Relaxed structures: AlP

The crystal structure of AlP was changed from zinc blende to wurtzite or WC type. The composition was held, and the atoms and the lattice relaxed within each structure's symmetry.

AlP (P-6m2), unstable to distortion according to a learned potential, relaxed in r2SCAN+D3(BJ) (GPAW):
{"group": "P-6m2", "cell": {"a": 3.542, "c": 3.015}, "sites": [["Al", "1a", 0, 0, 0], ["P", "1d", "1/3", "2/3", 0.5]]}
